Relaxed structures: InAl3N4

The amount of Si in InAl3N4 was varied, by putting it in place of one Al atom (site 1 of 3) in cells of 32 and 16 atoms. In each cell the atoms and the lattice relaxed.

Si substituting for Al (site 1 of 3) in InAl3N4 (P3m1), 8.33% Si, spin-polarized, relaxed in PBE (VASP):
{"group": "P3m1", "cell": {"a": 6.427, "c": 10.658}, "sites": [["Al", "1a", 0, 0, 0.9874], ["Al", "1c", "2/3", "1/3", 0.7522], ["Al", "3d", 0.1681, 0.3363, 0.751], ["Al", "3d", 0.5004, 0.0008, 0.9845], ["Al", "3d", 0.5026, 0.0053, 0.5184], ["In", "1c", "2/3", "1/3", 0.2513], ["In", "3d", 0.1679, 0.3359, 0.2519], ["N", "1a", 0, 0, 0.1635], ["N", "1a", 0, 0, 0.689], ["N", "1c", "2/3", "1/3", 0.4634], ["N", "1c", "2/3", "1/3", 0.9288], ["N", "3d", 0.1568, 0.3136, 0.4709], ["N", "3d", 0.1658, 0.3317, 0.9282], ["N", "3d", 0.5002, 0.0004, 0.6962], ["N", "3d", 0.5006, 0.0012, 0.1601], ["Si", "1a", 0, 0, 0.5211]]}
